Monoclinic RbK2FeO3 from first principles

The starting structure is that of K3GaO3 (C2/m), with Ga replaced by Fe, and the K on one of its sites replaced by Rb.

Method
VASP relaxed the atoms and the lattice in PBE+U, with PBE PAW potentials (O, K_sv, Fe_pv, Rb_sv), a 520 eV cutoff, Gaussian smearing of 0.05 eV, U = 5.3 eV on Fe d and 4×4×4 k-points along the computed cell's own vectors. r2SCAN was run once at that geometry, with no U, from the same starting spins. The spins are collinear and spin–orbit coupling is left out, so no moment has an orbital part. An atom's moment is the part within a sphere round it, so the atoms' moments needn't add up to the cell's. In a test, such moments on V to Ni lay typically 0.2 to 0.4 μB from measured ordered moments. In a test, a search of spin orders like the one below ended with antiparallel spins for three in four known antiferromagnets, and with parallel ones for seven in eight ferromagnets.

Computing times, on virtual CPUs of a shared Intel Xeon server
Method | k-points | Work | Runs | Total CPU time
PBE+U (VASP) | 4×4×4 | 1 cell of 14 atoms, relaxed | 8 | 3.5 h
r2SCAN (VASP) | 4×4×4 | 1 cell of 14 atoms, fixed geometry | 1 | 33 min
A total includes any relaxation, mostly from another method's geometry, and further runs for band edges, spin states, other properties or references, whose cells and meshes can differ.

The PBE+U formation energy is against the pure elements, each relaxed by the same method but with no U on Fe. It includes the fitted corrections of Wang et al. (2021) that the Materials Project uses: −0.687 eV for each O and −2.256 eV for each Fe. In a test on known compounds, such values lay typically 0.05 eV per atom from measured enthalpies, and over 0.18 in one case of ten. It doesn't show whether the crystal is stable against other compounds.

Structure
The crystal is monoclinic (C2/m). Its 14-atom cell in extended XYZ format, in Å:
14
Lattice="3.7437 -5.6482 -0.0274 3.7437 5.6482 -0.0274 -1.4501 0 6.5107" pbc="T T T"
O 4.24 -1.56 4.793
O 6.59 0 1.007
O -0.553 0 5.449
O 1.797 1.56 1.663
O 1.797 -1.56 1.663
O 4.24 1.56 4.793
K 3.744 -2.756 -0.027
K 3.019 -3.466 3.228
K 3.744 2.756 -0.027
K 3.019 3.466 3.228
Fe 4.98 0 5.541
Fe 1.057 0 0.915
Rb 4.215 0 2.206
Rb 1.822 0 4.25

Spin moments in μB, in the same order of atoms:
PBE+U: 0.17 −0.01 0.01 −0.17 −0.17 0.17 0.00 0.00 0.00 0.00 4.12 −4.12 0.00 0.00
r2SCAN: 0.23 −0.02 0.02 −0.23 −0.23 0.23 0.00 0.00 0.00 0.00 3.88 −3.88 0.00 0.00

Results
Property | Method and value
Net spin moment of the 14-atom cell | PBE+U gives 0.00 μB, r2SCAN gives 0.00 μB
Formation energy | PBE+U gives −1.629 eV/atom
Volume | PBE+U gives 19.64 Å³ per atom

In PBE+U the state given has antiparallel spins that cancel, and a gap at the computed k-points. Its spins started with sizes of 5 μB on Fe. The crystal was first relaxed from a start with parallel spins, and two other patterns of signs were then tried at that geometry. The lower lay 40 meV per atom of Fe below the first state, so it was relaxed in its turn and is the one given. The first had parallel spins, with a net moment of 10.00 μB for this cell. An order that wasn't tried may lie lower. The relaxation kept the symmetry of the atoms and their starting spins. Any distortions of under 0.02 Å were then averaged out.